Relaxed structures from a DFT study of P on Ga's site in Ga2O3 (C2/m)

They can include metastable forms and reference structures, such as a clean host or a free molecule. Learned potentials proposed many of the starting structures, and made any amorphous part.

A periodic cell (Ga31O48P, charge +2), relaxed in r2SCAN:
80
Lattice="7.5168 1.5199 -5.6385 -6.1282 7.5993 -0.0024 4.7396 7.5993 5.6432" pbc="T T T"
O 3.436 6.092 -5.302
Ga 5.236 3.015 -4.615
Ga 5.334 6.064 -4.598
O 7.368 2.807 -4.203
O 1.234 7.836 -4.207
Ga 8.271 4.531 -3.966
Ga 2.137 6.116 -3.983
P 2.089 9.119 -3.946
O 5.029 4.519 -3.454
O 4.944 1.527 -3.428
O 4.996 7.576 -3.436
O 2.521 9.12 -2.465
O 2.564 3.083 -2.24
O 2.559 6.107 -2.214
O 8.699 7.584 -2.194
O 2.556 12.143 -2.196
Ga 5.43 4.546 -1.659
Ga 5.443 7.586 -1.655
Ga 5.444 10.644 -1.663
Ga -0.712 6.101 -1.642
Ga -0.73 9.113 -1.643
O 0.28 4.575 -1.376
O 6.422 6.062 -1.353
O 0.314 7.617 -1.401
O 6.424 9.115 -1.381
O 0.309 10.617 -1.405
O 6.433 12.167 -1.389
Ga 2.192 1.592 -1.107
Ga 2.196 4.573 -1.055
Ga 8.321 9.118 -1.069
Ga 8.324 6.089 -1.029
Ga 2.187 7.553 -1.004
Ga 2.185 10.696 -0.994
O 4.086 4.549 -0.362
O 4.071 7.621 -0.386
O -2.097 9.063 -0.35
O 4.076 10.632 -0.385
O -2.085 6.128 -0.346
O 10.22 9.121 -0.336
O 4.101 13.723 -0.327
O 2.03 3.012 0.333
O 2.036 9.124 0.26
O 8.135 10.645 0.327
O 2.039 6.061 0.351
O 8.126 7.611 0.368
O 2.046 12.185 0.368
O -4.274 7.591 0.655
Ga 3.922 6.074 1.05
Ga 3.933 9.126 1.028
Ga -2.203 10.635 1.044
Ga 3.847 15.234 1.035
Ga -2.152 7.59 1.097
Ga 3.928 12.192 1.057
O -0.251 7.577 1.346
O -0.286 10.622 1.329
O -0.273 4.504 1.363
O 5.819 6.084 1.407
O 5.826 9.139 1.392
O 5.838 12.231 1.352
Ga 0.725 9.11 1.638
Ga 6.801 10.679 1.633
Ga 0.684 12.153 1.649
Ga 0.714 6.04 1.673
Ga 6.806 7.612 1.693
O 3.552 4.55 2.203
O 3.563 7.609 2.195
O -2.544 9.115 2.201
O 3.577 10.651 2.181
O 3.623 13.739 2.207
O 1.2 9.109 3.41
O 1.212 12.13 3.41
O 1.102 15.2 3.505
Ga 4.041 7.602 3.971
Ga 4.032 10.648 3.961
Ga -2.102 12.157 3.973
O 5.022 9.129 4.323
O -1.103 13.673 4.324
Ga 0.809 13.609 4.541
Ga 0.822 10.617 4.568
O 2.718 10.609 5.3

A periodic cell (Ga31O48P), relaxed in r2SCAN:
80
Lattice="7.5168 1.5199 -5.6385 -6.1282 7.5993 -0.0024 4.7396 7.5993 5.6432" pbc="T T T"
O 3.442 6.052 -5.298
Ga 5.317 3.01 -4.601
Ga 5.342 6.052 -4.626
O 7.383 2.8 -4.142
O 1.243 7.837 -4.148
Ga 8.297 4.474 -3.963
Ga 2.157 6.163 -3.97
P 2.228 9.115 -3.697
O 5.008 4.528 -3.454
O 4.963 7.566 -3.463
O 4.992 1.533 -3.425
O 2.571 3.048 -2.238
O 2.53 6.108 -2.177
O 8.695 7.603 -2.221
O 2.546 12.146 -2.173
O 2.074 9.132 -2.072
Ga 5.386 4.607 -1.66
Ga -0.704 6.053 -1.677
Ga 5.395 7.614 -1.681
Ga -0.64 9.14 -1.652
Ga 5.402 10.635 -1.686
O 0.303 4.542 -1.392
O 6.412 6.11 -1.376
O 6.405 9.122 -1.383
O 6.416 12.138 -1.38
O 0.235 7.563 -1.291
O 0.238 10.719 -1.285
Ga 2.267 1.473 -1.147
Ga 8.334 6.104 -1.059
Ga 8.327 9.12 -1.065
Ga 2.189 4.538 -1.049
Ga 2.118 7.553 -0.923
Ga 2.125 10.709 -0.926
O 4.055 4.601 -0.357
O -1.999 5.988 -0.371
O 4.038 7.645 -0.382
O -1.989 9.175 -0.377
O 4.05 10.636 -0.382
O 4.117 13.712 -0.352
O 10.244 9.117 -0.343
O -3.98 7.59 0.034
O 2.043 3.026 0.328
O 8.174 7.617 0.309
O 2.002 6.073 0.39
O 2.001 9.134 0.429
O 8.167 10.625 0.352
O 2.042 12.211 0.388
Ga -2.285 7.587 0.984
Ga -2.204 10.63 1.013
Ga 3.96 12.193 1.038
Ga 3.925 15.246 1.038
Ga 3.892 6.076 1.067
Ga 3.899 9.133 1.059
O 5.803 6.078 1.34
O 5.809 9.16 1.332
O -0.266 4.46 1.38
O -0.353 7.576 1.4
O -0.311 10.65 1.412
O 5.869 12.241 1.36
Ga 6.792 7.62 1.559
Ga 6.815 10.677 1.639
Ga 0.633 6.043 1.666
Ga 0.636 9.099 1.697
Ga 0.681 12.172 1.672
O 3.543 4.541 2.197
O 3.587 7.603 2.218
O -2.581 9.114 2.18
O 3.593 10.679 2.192
O 3.663 13.726 2.175
O 1.264 15.182 3.257
O 1.178 9.118 3.448
O 1.2 12.14 3.43
Ga 4.087 7.587 3.997
Ga 4.055 10.62 3.968
Ga -2.085 12.141 3.958
O 5.059 9.118 4.248
O -1.08 13.645 4.252
Ga 0.858 13.706 4.511
Ga 0.808 10.631 4.61
O 2.739 10.575 5.295

A periodic cell (Ga31O48P, charge +2), relaxed in r2SCAN:
80
Lattice="7.5168 1.5199 -5.6385 -6.1282 7.5993 -0.0024 4.7396 7.5993 5.6432" pbc="T T T"
O 3.459 6.131 -5.285
Ga 5.309 3.035 -4.598
Ga 5.309 6.046 -4.613
O 7.229 3.024 -4.274
O 1.108 7.62 -4.276
Ga 8.201 4.559 -3.979
Ga 2.086 6.088 -3.985
Ga 2.101 9.123 -3.936
O 5.061 7.827 -3.56
O 4.93 1.516 -3.425
O 4.946 4.572 -3.442
O 2.599 3.034 -2.185
O 2.61 6.092 -2.218
O 8.646 7.616 -2.232
O 2.597 9.132 -2.184
O 2.563 12.15 -2.215
Ga 5.403 4.558 -1.662
Ga -0.671 6.094 -1.666
Ga 5.429 7.631 -1.665
Ga -0.687 9.086 -1.672
Ga 5.42 10.604 -1.659
O 0.294 4.563 -1.353
O 6.398 6.095 -1.447
O 0.331 7.596 -1.375
O 6.434 9.119 -1.369
O 0.257 10.626 -1.355
O 6.406 12.136 -1.434
Ga 2.192 1.531 -1.059
Ga 2.213 4.576 -1.053
Ga 8.32 6.084 -1.053
Ga 2.228 7.602 -1.044
Ga 8.336 9.115 -1.03
Ga 2.183 10.644 -1.031
O 4.099 7.599 -0.364
O 4.083 10.631 -0.368
O 4.078 4.545 -0.341
O -2.005 6.281 -0.253
O 10.21 9.119 -0.35
O 4.08 13.684 -0.349
O -2.007 8.907 -0.25
O 8.165 10.656 0.346
O 2.021 12.156 0.345
O 2.067 2.982 0.374
O 2.014 6.09 0.358
O 8.151 7.592 0.354
O 2.009 9.097 0.364
O -3.886 7.595 0.508
P -2.177 7.599 1.012
Ga 3.92 12.161 1.043
Ga 3.917 15.198 1.042
Ga 3.916 6.078 1.066
Ga 3.921 9.12 1.059
Ga -2.211 10.662 1.05
O -0.324 4.557 1.344
O -0.477 7.592 1.287
O 5.826 6.074 1.382
O 5.835 9.127 1.396
O -0.331 10.639 1.375
O 5.842 12.166 1.369
Ga 0.663 6.074 1.643
Ga 0.657 9.118 1.638
Ga 6.821 7.599 1.674
Ga 6.84 10.643 1.671
Ga 0.7 12.157 1.663
O -2.46 8.885 2.087
O 3.54 4.54 2.22
O 3.569 7.596 2.208
O 3.568 10.642 2.202
O 3.56 13.683 2.221
O 1.136 9.088 3.4
O 1.199 12.158 3.443
O 1.149 15.195 3.475
Ga 4.028 7.596 3.982
Ga 4.047 10.631 3.97
Ga -2.101 12.158 3.991
O 5.04 9.107 4.308
O -1.093 13.679 4.297
Ga 0.812 10.614 4.569
Ga 0.801 13.659 4.573
O 2.699 10.651 5.268

A periodic cell (Ga31O48P), relaxed in r2SCAN:
80
Lattice="7.5168 1.5199 -5.6385 -6.1282 7.5993 -0.0024 4.7396 7.5993 5.6432" pbc="T T T"
O 3.416 6.082 -5.248
Ga 5.341 6.062 -4.691
Ga 5.304 3.056 -4.599
O 7.192 3.07 -4.246
O 1.058 7.586 -4.24
Ga 8.211 4.568 -3.969
Ga 2.064 6.075 -3.98
Ga 2.045 9.125 -4.02
O 4.955 1.532 -3.46
O 4.952 4.619 -3.454
O 5.113 7.799 -3.404
O 2.526 3.069 -2.216
O 2.566 6.114 -2.212
O 8.728 7.594 -2.177
O 2.547 9.124 -2.233
O 2.616 12.16 -2.213
Ga 5.424 4.574 -1.683
Ga -0.714 6.07 -1.684
Ga -0.706 9.157 -1.691
Ga 5.468 7.605 -1.56
Ga 5.467 10.626 -1.557
O 0.321 4.567 -1.393
O 6.45 6.082 -1.399
O 0.321 10.673 -1.41
O 6.423 12.157 -1.38
O 0.246 7.613 -1.316
O 6.468 9.116 -1.299
Ga 2.209 4.573 -1.067
Ga 2.178 7.619 -1.063
Ga 2.205 10.644 -1.068
Ga 2.222 1.512 -1.02
Ga 8.355 6.071 -1.032
Ga 8.378 9.125 -1.023
O -2.057 5.785 -0.492
O -2.048 9.429 -0.496
O 4.093 4.647 -0.378
O 10.239 9.12 -0.351
O 4.1 13.669 -0.362
O 4.078 7.625 -0.35
O 4.078 10.623 -0.344
O -4.276 7.608 0.244
O 2.027 12.159 0.347
O 2.035 3.061 0.389
O 2.029 6.107 0.353
O 8.17 7.598 0.357
O 2.024 9.119 0.351
O 8.159 10.65 0.365
Ga -2.178 10.676 0.936
Ga 3.926 6.095 1.047
Ga 3.909 12.163 1.049
Ga 3.919 15.198 1.039
Ga 3.914 9.119 1.076
O 5.836 6.108 1.349
P -2.008 7.607 1.285
O -0.293 4.584 1.397
O 5.823 9.119 1.382
O -0.296 10.641 1.365
O 5.812 12.156 1.358
O -0.284 7.608 1.579
Ga 0.763 6.053 1.696
Ga 6.849 7.614 1.684
Ga 0.752 9.172 1.695
Ga 6.817 10.644 1.668
Ga 0.689 12.181 1.66
O 3.58 4.53 2.173
O 3.552 7.597 2.217
O -2.401 8.935 2.234
O 3.533 10.648 2.205
O 3.553 13.68 2.188
O 1.1 12.15 3.429
O 1.228 15.206 3.435
O 1.186 9.132 3.461
Ga 4.072 7.606 3.993
Ga 4.047 10.655 3.974
Ga -2.094 12.156 3.955
O 5.042 9.143 4.231
O -1.097 13.662 4.231
Ga 0.819 10.659 4.608
Ga 0.83 13.708 4.628
O 2.707 10.594 5.275

A periodic cell (Ga63O96P, charge +2), relaxed in r2SCAN:
160
Lattice="0 -12.1589 0 10.8679 0 5.6456 -2.7772 -6.0795 11.2817" pbc="T T T"
O -0.267 -7.643 1.375
O -0.269 -4.517 1.375
O -0.132 -10.876 1.458
O -0.135 -1.286 1.457
P 0.717 -12.161 1.708
Ga 0.753 -9.144 1.678
Ga 0.692 -6.079 1.658
Ga 0.752 -3.016 1.678
O 3.58 -10.634 2.218
O 3.543 -7.604 2.214
O 3.544 -4.557 2.215
O 3.583 -1.528 2.219
O 1.152 -12.162 3.188
O 1.165 -9.135 3.447
O 1.162 -6.079 3.434
O 1.165 -3.025 3.446
Ga 4.049 -10.63 3.992
Ga 4.033 -7.596 3.989
Ga 4.035 -4.568 3.989
Ga 4.051 -1.534 3.993
O 5.029 -12.16 4.269
O 5.036 -9.11 4.28
O 5.042 -6.082 4.278
O 5.038 -3.053 4.282
Ga 0.794 -13.73 4.648
Ga 6.926 -12.158 4.588
Ga 6.942 -9.112 4.605
Ga 0.81 -7.584 4.603
Ga 6.956 -6.082 4.61
Ga 0.812 -4.575 4.604
Ga 6.945 -3.048 4.606
Ga 0.792 -10.586 4.65
O 2.673 -13.659 5.258
O 8.84 -12.16 5.319
O 2.673 -10.657 5.257
O 8.857 -9.162 5.321
O 2.689 -7.6 5.295
O 8.852 -6.081 5.303
O 2.69 -4.557 5.295
O 8.857 -3 5.322
O 0.634 -12.158 5.914
O 6.744 -10.643 6.001
O 0.638 -9.111 6.002
O 6.795 -7.61 6.017
O 0.634 -6.079 6.017
O 6.794 -4.55 6.017
O 0.638 -3.046 6.001
O 6.744 -1.515 6.002
Ga 2.533 -12.156 6.678
Ga 8.587 -10.663 6.675
Ga 2.523 -9.102 6.705
Ga 8.684 -7.606 6.696
Ga 2.525 -6.077 6.702
Ga 8.682 -4.556 6.697
Ga 2.523 -3.053 6.705
Ga 8.587 -1.498 6.676
O -1.685 -13.669 6.986
O 4.426 -12.155 7.008
O -1.685 -10.64 6.986
O 4.424 -9.108 7.017
O 4.433 -6.075 7.023
O 4.423 -3.042 7.018
O -1.687 -7.591 7.056
O -1.687 -4.559 7.056
Ga -0.705 -15.187 7.297
Ga 5.409 -13.676 7.316
Ga -0.691 -12.154 7.281
Ga 5.408 -10.632 7.315
Ga -0.706 -9.121 7.298
Ga 5.435 -7.592 7.307
Ga -0.687 -6.075 7.34
Ga 5.435 -4.556 7.308
O 2.155 -13.673 7.829
O 2.156 -10.641 7.83
O 8.395 -9.161 7.844
O 8.394 -3 7.845
O 8.312 -12.159 7.851
O 2.14 -7.588 7.868
O 8.35 -6.081 7.855
O 2.139 -4.566 7.867
O -0.2 -15.165 9.062
O 5.907 -13.678 9.08
O -0.202 -12.158 9.053
O 5.907 -10.633 9.079
O -0.199 -9.151 9.062
O 5.922 -7.599 9.079
O 5.922 -4.553 9.079
O -0.291 -6.078 9.162
Ga 2.631 -13.68 9.612
Ga 8.76 -12.16 9.637
Ga 2.632 -10.638 9.612
Ga 8.784 -9.128 9.64
Ga 2.629 -7.588 9.642
Ga 8.783 -6.081 9.64
Ga 2.628 -4.568 9.641
Ga 8.784 -3.033 9.642
O 3.622 -15.204 9.913
O 9.796 -13.664 9.879
O 3.629 -12.159 9.9
O 9.796 -10.656 9.878
O 3.622 -9.112 9.913
O 9.775 -7.606 9.927
O 3.639 -6.078 9.927
O 9.776 -4.555 9.927
Ga -0.576 -16.644 10.193
Ga 5.543 -15.197 10.241
Ga -0.574 -13.655 10.231
Ga 5.537 -12.155 10.241
Ga -0.572 -10.661 10.232
Ga 5.543 -9.114 10.241
Ga -0.573 -7.673 10.193
Ga 5.557 -6.077 10.237
O 1.256 -16.772 10.947
O 7.444 -15.191 10.935
O 1.303 -13.688 10.935
O 7.431 -12.156 10.93
O 1.304 -10.629 10.935
O 7.445 -9.122 10.934
O 1.256 -7.543 10.948
O 7.446 -6.078 10.944
O -0.745 -15.222 11.628
O 5.378 -13.678 11.638
O -0.747 -12.159 11.631
O 5.378 -10.634 11.638
O -0.743 -9.098 11.629
O 5.393 -7.599 11.639
O 5.393 -4.555 11.639
O -0.912 -6.084 11.956
Ga 1.156 -15.196 12.341
Ga 7.261 -13.676 12.332
Ga 1.141 -12.159 12.341
Ga 7.261 -10.636 12.332
Ga 1.157 -9.125 12.342
Ga 7.273 -7.593 12.333
Ga 7.274 -4.561 12.333
Ga 1.198 -6.081 12.388
O 3.057 -15.2 12.666
O 3.047 -12.155 12.674
O 3.059 -9.112 12.666
O 3.087 -6.076 12.68
Ga 4.077 -16.707 12.961
Ga 4.051 -13.673 12.956
Ga 4.052 -10.637 12.957
Ga 4.077 -7.603 12.961
O 6.919 -15.2 13.494
O 6.912 -12.156 13.487
O 6.919 -9.113 13.495
O 6.92 -6.078 13.51
O 4.538 -16.713 14.739
O 4.544 -13.681 14.732
O 4.544 -10.638 14.733
O 4.537 -7.604 14.739
Ga 7.387 -15.2 15.264
Ga 7.391 -12.162 15.257
Ga 7.388 -9.125 15.265
Ga 7.404 -6.084 15.276
O 8.39 -13.682 15.547
O 8.391 -10.642 15.548
O 8.383 -16.715 15.627
O 8.384 -7.609 15.628

A periodic cell (Ga31O48P, charge +2), relaxed in HSE06:
80
Lattice="7.5168 1.5199 -5.6385 -6.1282 7.5993 -0.0024 4.7396 7.5993 5.6432" pbc="T T T"
O 3.441 6.09 -5.292
Ga 5.231 3.016 -4.62
Ga 5.344 6.059 -4.599
O 7.377 2.804 -4.197
O 1.242 7.837 -4.199
Ga 8.274 4.519 -3.962
Ga 2.141 6.124 -3.979
P 2.097 9.119 -3.943
O 5.042 4.516 -3.455
O 4.954 1.526 -3.434
O 5.023 7.571 -3.438
O 2.526 9.116 -2.463
O 2.545 3.087 -2.242
O 2.545 6.107 -2.209
O 8.677 7.587 -2.192
O 2.54 12.145 -2.191
Ga 5.433 4.545 -1.658
Ga 5.443 7.586 -1.653
Ga 5.442 10.646 -1.667
Ga -0.704 6.101 -1.646
Ga -0.719 9.115 -1.649
O 0.275 4.575 -1.377
O 6.413 6.062 -1.353
O 0.308 7.616 -1.396
O 6.413 9.118 -1.381
O 0.305 10.619 -1.399
O 6.423 12.168 -1.387
Ga 2.189 1.599 -1.109
Ga 2.191 4.575 -1.052
Ga 8.307 9.119 -1.072
Ga 8.314 6.092 -1.031
Ga 2.181 7.551 -0.995
Ga 2.182 10.696 -0.99
O 4.085 4.546 -0.367
O -2.082 6.124 -0.362
O 4.067 7.62 -0.389
O -2.093 9.062 -0.368
O 4.074 10.635 -0.395
O 10.213 9.123 -0.341
O 4.097 13.722 -0.337
O 2.035 3.014 0.342
O 2.037 9.125 0.271
O 8.132 10.647 0.337
O 2.04 6.062 0.364
O 8.122 7.612 0.376
O 2.045 12.184 0.37
O -4.264 7.589 0.67
Ga 3.94 9.13 1.025
Ga -2.194 10.631 1.044
Ga 3.84 15.233 1.027
Ga 3.927 6.072 1.054
Ga -2.145 7.586 1.091
Ga 3.934 12.195 1.055
O -0.246 7.573 1.347
O -0.277 10.622 1.33
O -0.26 4.493 1.363
O 5.825 6.082 1.406
O 5.831 9.142 1.392
O 5.845 12.241 1.355
Ga 0.717 9.107 1.636
Ga 6.79 10.684 1.631
Ga 0.679 12.152 1.647
Ga 0.705 6.036 1.676
Ga 6.794 7.613 1.691
O 3.57 4.548 2.201
O 3.583 7.613 2.196
O -2.516 9.111 2.194
O 3.594 10.655 2.181
O 3.637 13.741 2.203
O 1.177 9.109 3.41
O 1.191 12.13 3.411
O 1.082 15.2 3.505
Ga 4.046 7.604 3.976
Ga 4.033 10.649 3.962
Ga -2.098 12.16 3.974
O 5.019 9.132 4.316
O -1.105 13.675 4.318
Ga 0.806 13.604 4.544
Ga 0.811 10.615 4.568
O 2.712 10.609 5.29

A periodic cell (Ga31O48P, charge +1, net moment 1 μB), relaxed in HSE06:
80
Lattice="7.5168 1.5199 -5.6385 -6.1282 7.5993 -0.0024 4.7396 7.5993 5.6432" pbc="T T T"
O 3.443 6.091 -5.301
Ga 5.226 3.015 -4.625
Ga 5.345 6.059 -4.604
O 7.385 2.801 -4.196
O 1.247 7.839 -4.198
Ga 8.282 4.521 -3.97
Ga 2.147 6.122 -3.983
P 2.109 9.117 -3.945
O 5.043 4.515 -3.461
O 4.953 1.527 -3.438
O 5.029 7.572 -3.444
O 2.542 9.117 -2.465
O 2.55 3.088 -2.25
O 2.55 6.109 -2.212
O 8.678 7.585 -2.2
O 2.546 12.143 -2.198
Ga 5.433 4.543 -1.663
Ga -0.703 6.103 -1.652
Ga 5.442 7.586 -1.658
Ga -0.717 9.115 -1.654
Ga 5.44 10.645 -1.67
O 0.282 4.577 -1.383
O 6.418 6.061 -1.361
O 0.316 7.617 -1.398
O 6.416 9.117 -1.385
O 0.312 10.619 -1.403
O 6.426 12.167 -1.391
Ga 2.199 1.601 -1.121
Ga 2.198 4.575 -1.059
Ga 8.31 9.118 -1.082
Ga 8.319 6.09 -1.041
Ga 2.188 7.551 -0.996
Ga 2.188 10.698 -0.991
O 4.089 4.548 -0.369
O -2.077 6.125 -0.361
O 4.072 7.62 -0.389
O -2.087 9.064 -0.368
O 4.078 10.634 -0.393
O 10.213 9.123 -0.345
O 4.097 13.725 -0.34
O 2.039 3.013 0.331
O 2.039 9.126 0.264
O 8.133 10.646 0.326
O 2.044 6.062 0.355
O 8.123 7.611 0.364
O 2.049 12.183 0.363
O -4.259 7.587 0.667
Ga 3.941 9.128 1.023
Ga -2.192 10.632 1.039
Ga 3.834 15.235 1.023
Ga 3.929 6.071 1.053
Ga -2.138 7.587 1.086
Ga 3.935 12.198 1.053
O -0.243 7.575 1.344
O -0.277 10.624 1.327
O 5.847 12.24 1.35
O -0.258 4.494 1.358
O 5.828 6.081 1.398
O 5.832 9.141 1.384
Ga 0.722 9.111 1.632
Ga 6.793 10.683 1.624
Ga 0.684 12.153 1.641
Ga 0.71 6.037 1.667
Ga 6.799 7.612 1.686
O 3.574 4.547 2.199
O 3.586 7.611 2.194
O -2.511 9.112 2.19
O 3.597 10.656 2.176
O 3.637 13.743 2.198
O 1.178 9.109 3.406
O 1.193 12.129 3.404
O 1.089 15.201 3.498
Ga 4.05 7.605 3.975
Ga 4.035 10.65 3.959
Ga -2.097 12.16 3.973
O 5.028 9.134 4.308
O -1.099 13.674 4.312
Ga 0.814 13.604 4.535
Ga 0.815 10.617 4.561
O 2.714 10.607 5.288

A periodic cell (Ga31O48P), relaxed in HSE06:
80
Lattice="7.5168 1.5199 -5.6385 -6.1282 7.5993 -0.0024 4.7396 7.5993 5.6432" pbc="T T T"
O 3.443 6.045 -5.282
Ga 5.3 3.009 -4.6
Ga 5.346 6.05 -4.625
O 7.37 2.807 -4.13
O 1.233 7.839 -4.135
Ga 8.289 4.468 -3.961
Ga 2.148 6.171 -3.967
P 2.206 9.12 -3.69
O 5.024 4.526 -3.451
O 4.975 7.566 -3.463
O 5.004 1.533 -3.421
O 2.552 3.045 -2.239
O 2.518 6.101 -2.177
O 8.669 7.607 -2.223
O 2.532 12.152 -2.17
O 2.067 9.135 -2.073
Ga 5.397 4.605 -1.659
Ga -0.686 6.05 -1.676
Ga 5.397 7.613 -1.683
Ga -0.629 9.143 -1.651
Ga 5.407 10.64 -1.682
O 0.308 4.536 -1.391
O 6.404 6.112 -1.372
O 6.396 9.123 -1.38
O 6.408 12.144 -1.371
O 0.237 7.565 -1.294
O 0.244 10.719 -1.285
Ga 2.274 1.468 -1.155
Ga 8.327 6.109 -1.063
Ga 8.315 9.122 -1.063
Ga 2.193 4.531 -1.05
Ga 2.119 7.546 -0.928
Ga 2.124 10.716 -0.919
O 4.056 4.601 -0.367
O -1.985 5.964 -0.38
O 4.036 7.645 -0.392
O -1.98 9.188 -0.387
O 4.048 10.641 -0.388
O 4.114 13.718 -0.358
O 10.241 9.113 -0.344
O -3.929 7.588 0.021
O 2.044 3.032 0.341
O 8.168 7.619 0.31
O 2.006 6.078 0.396
O 2.007 9.131 0.434
O 8.161 10.627 0.362
O 2.04 12.212 0.396
Ga -2.287 7.586 0.994
Ga -2.202 10.624 1.009
Ga 3.963 12.196 1.036
Ga 3.909 15.246 1.044
Ga 3.895 6.071 1.065
Ga 3.903 9.131 1.054
O 5.807 6.076 1.328
O 5.814 9.164 1.322
O -0.261 4.456 1.38
O -0.349 7.573 1.389
O -0.305 10.645 1.404
O 5.871 12.247 1.356
Ga 6.78 7.619 1.55
Ga 6.804 10.684 1.641
Ga 0.627 6.04 1.66
Ga 0.631 9.094 1.694
Ga 0.671 12.168 1.671
O 3.569 4.541 2.198
O 3.612 7.601 2.216
O -2.564 9.114 2.183
O 3.618 10.677 2.19
O 3.679 13.724 2.176
O 1.247 15.183 3.242
O 1.171 12.14 3.43
O 1.147 9.118 3.451
Ga 4.086 7.586 4
Ga 4.063 10.618 3.97
Ga -2.077 12.151 3.961
O 5.057 9.112 4.256
O -1.078 13.653 4.262
Ga 0.872 13.708 4.504
Ga 0.802 10.638 4.616
O 2.738 10.569 5.291

A periodic cell (Ga31O48P, charge +2), relaxed in DD-RSH-CAM:
80
Lattice="7.5168 1.5199 -5.6385 -6.1282 7.5993 -0.0024 4.7396 7.5993 5.6432" pbc="T T T"
O 3.448 6.093 -5.282
Ga 5.217 3.009 -4.629
Ga 5.35 6.049 -4.605
O 7.405 2.792 -4.192
O 1.266 7.847 -4.195
Ga 8.276 4.512 -3.964
Ga 2.143 6.132 -3.975
P 2.113 9.116 -3.932
O 5.083 4.504 -3.461
O 4.985 1.526 -3.438
O 5.073 7.562 -3.448
O 2.523 9.117 -2.46
O 2.503 3.094 -2.245
O 2.51 6.109 -2.2
O 8.627 7.584 -2.191
O 2.507 12.143 -2.19
Ga 5.44 4.539 -1.659
Ga 5.441 7.582 -1.655
Ga -0.709 9.114 -1.652
Ga 5.439 10.642 -1.67
Ga -0.695 6.107 -1.649
O 0.269 4.58 -1.367
O 0.309 7.619 -1.376
O 6.4 9.114 -1.369
O 0.304 10.616 -1.381
O 6.41 12.163 -1.371
O 6.404 6.059 -1.347
Ga 2.191 1.611 -1.117
Ga 8.292 9.117 -1.075
Ga 2.189 4.577 -1.047
Ga 8.303 6.089 -1.032
Ga 2.181 7.547 -0.977
Ga 2.18 10.704 -0.974
O 4.079 4.544 -0.379
O -2.087 6.124 -0.376
O 4.062 7.619 -0.393
O -2.097 9.064 -0.384
O 10.201 9.123 -0.35
O 4.068 10.636 -0.401
O 4.083 13.729 -0.348
O 2.045 3.009 0.349
O 2.041 9.126 0.281
O 8.132 10.648 0.343
O 2.046 6.062 0.375
O 8.12 7.611 0.383
O 2.05 12.184 0.379
O -4.251 7.587 0.705
Ga 3.943 9.131 1.023
Ga -2.187 10.634 1.036
Ga 3.822 15.239 1.019
Ga 3.93 6.07 1.057
Ga -2.138 7.582 1.083
Ga 3.941 12.207 1.051
O -0.252 4.484 1.349
O -0.243 7.57 1.337
O -0.273 10.625 1.321
O 5.851 12.251 1.346
O 5.83 6.083 1.389
O 5.834 9.147 1.376
Ga 0.703 9.108 1.631
Ga 6.777 10.691 1.625
Ga 0.672 12.154 1.64
Ga 0.693 6.031 1.671
Ga 6.779 7.616 1.69
O 3.61 4.547 2.201
O 3.626 7.612 2.201
O -2.467 9.113 2.184
O 3.635 10.665 2.176
O 3.673 13.751 2.198
O 1.128 9.107 3.411
O 1.141 12.124 3.411
O 1.04 15.201 3.507
Ga 4.058 7.606 3.987
Ga 4.039 10.654 3.965
Ga -2.095 12.158 3.98
O 5.017 9.139 4.322
O -1.11 13.672 4.325
Ga 0.805 13.596 4.539
Ga 0.799 10.612 4.569
O 2.7 10.604 5.277

A periodic cell (Ga31O48P), relaxed in DD-RSH-CAM:
80
Lattice="7.5168 1.5199 -5.6385 -6.1282 7.5993 -0.0024 4.7396 7.5993 5.6432" pbc="T T T"
O 3.451 6.038 -5.267
Ga 5.287 3.008 -4.606
Ga 5.355 6.047 -4.633
O 7.378 2.8 -4.112
O 1.242 7.847 -4.116
Ga 8.288 4.471 -3.961
Ga 2.145 6.169 -3.966
P 2.181 9.122 -3.663
O 5.063 4.521 -3.454
O 5.022 7.562 -3.471
O 5.029 1.533 -3.424
O 2.512 3.039 -2.235
O 2.483 6.1 -2.175
O 8.631 7.606 -2.218
O 2.498 12.152 -2.169
O 2.033 9.134 -2.071
Ga 5.403 4.6 -1.657
Ga -0.677 6.049 -1.676
Ga 5.402 7.609 -1.687
Ga 5.412 10.643 -1.682
Ga -0.623 9.143 -1.648
O 0.305 4.535 -1.383
O 6.397 6.108 -1.366
O 6.385 9.121 -1.377
O 6.4 12.148 -1.361
O 0.234 7.564 -1.29
O 0.242 10.717 -1.279
Ga 2.273 1.459 -1.146
Ga 8.319 6.108 -1.059
Ga 8.3 9.121 -1.059
Ga 2.191 4.528 -1.045
Ga 2.112 7.544 -0.922
Ga 2.119 10.718 -0.915
O 4.049 4.601 -0.378
O -1.987 5.949 -0.399
O 4.029 7.648 -0.408
O -1.981 9.201 -0.399
O 4.04 10.642 -0.4
O 4.103 13.719 -0.365
O 10.228 9.113 -0.347
O -3.884 7.587 0.014
O 8.166 7.619 0.314
O 2.056 3.037 0.356
O 2.016 6.083 0.402
O 2.013 9.133 0.437
O 8.159 10.626 0.371
O 2.044 12.207 0.403
Ga -2.27 7.586 0.991
Ga 3.906 9.131 1.044
Ga -2.193 10.624 1.005
Ga 3.966 12.198 1.03
Ga 3.898 15.25 1.038
Ga 3.902 6.072 1.057
O 5.811 6.075 1.313
O 5.814 9.163 1.306
O -0.25 4.459 1.368
O -0.332 7.574 1.374
O -0.294 10.645 1.39
O 5.873 12.247 1.35
Ga 6.77 7.619 1.544
Ga 6.792 10.681 1.64
Ga 0.63 6.041 1.656
Ga 0.632 9.097 1.691
Ga 0.665 12.17 1.669
O 3.61 4.547 2.196
O 3.646 7.601 2.213
O -2.517 9.115 2.179
O 3.653 10.676 2.188
O 3.709 13.727 2.171
O 1.205 15.184 3.237
O 1.127 12.145 3.435
O 1.106 9.118 3.457
Ga 4.087 7.587 4.004
Ga 4.07 10.616 3.973
Ga -2.072 12.154 3.965
O 5.051 9.11 4.271
O -1.085 13.657 4.278
Ga 0.87 13.717 4.511
Ga 0.792 10.64 4.622
O 2.73 10.566 5.28
